Monoclinic In2Sb2Te3SSe2 from first principles

This crystal was derived from InSbS2Se (P21/m) by replacing 75% of the S by Te in an ordered pattern.

How was it computed?
The geometry is from r2SCAN+D3(BJ) (our DFT code, 500 eV cutoff) under symmetry constraints. Values from the hybrid HSE06+D3(BJ) (VASP) and rVV10 (our DFT code) follow a separate relaxation.

Computing times, on virtual CPUs of a shared AMD EPYC server
Method | k-points | One run
r2SCAN+D3(BJ) (our DFT code) | 4×5×3 | 2.1 min on 1 CPU
rVV10 (our DFT code) | 4×5×3 | 90 s on 1 CPU
rSCAN (VASP) | 4×5×3 | not given
SCAN+rVV10 (VASP) | 4×5×3 | not given
HSE06+D3(BJ) (VASP) | 3×3×2 | not given
One run is the wall time to compute the 10-atom cell from scratch, at fixed geometry with those k-points, plus any analysis of its bands, orbitals and charges, which differs between methods. Semilocal runs correct the energies, forces and stresses of HSE06+D3(BJ) (VASP) for a coarse k-mesh, and a single run's time leaves them out.

A machine-learned potential finds that this structure, once disturbed, distorts and gains at least 63 meV per atom. Spin-orbit coupling is left out of the properties listed below, though the crystal holds Sb and Te. The formation energy's elemental references include the S8 molecule. HSE06+D3(BJ) (VASP): In tests on layered crystals, this functional made a layer's own lattice about 1% too small, and put the layers about 3% too close. The HSE06+D3(BJ) k-mesh is coarse, which can put its gap about 0.05 eV off.

Where are the atoms?
Monoclinic, Pm (No. 6), with a = 6.577 Å, b = 5.849 Å, c = 8.457 Å, β = 96.7°
S 1b (0.886, 1/2, 0.062)
Te 1a (0.141, 0, 0.950), 1b (0.831, 1/2, 0.575), 1a (0.164, 0, 0.412)
Se 1b (0.445, 1/2, 0.208), 1a (0.560, 0, 0.797)
In 1b (0.099, 1/2, 0.342), 1a (0.893, 0, 0.642)
Sb 1b (0.221, 1/2, 0.939), 1a (0.760, 0, 0.073)

What does the calculation predict?
Property | r2SCAN+D3(BJ) | HSE06+D3(BJ) | rVV10
Band gap (eV) | 0.16 | 0.45 | 0.00
Formation energy (eV/atom) | −0.234 | −0.189 | −0.144
Volume per atom (Å³) | 32.31 | 29.04 | 33.29

What is known of its stability?
At 0 K, r2SCAN+D3(BJ) finds it unstable, with imaginary vibration at the zone centre (down to 98i cm⁻¹).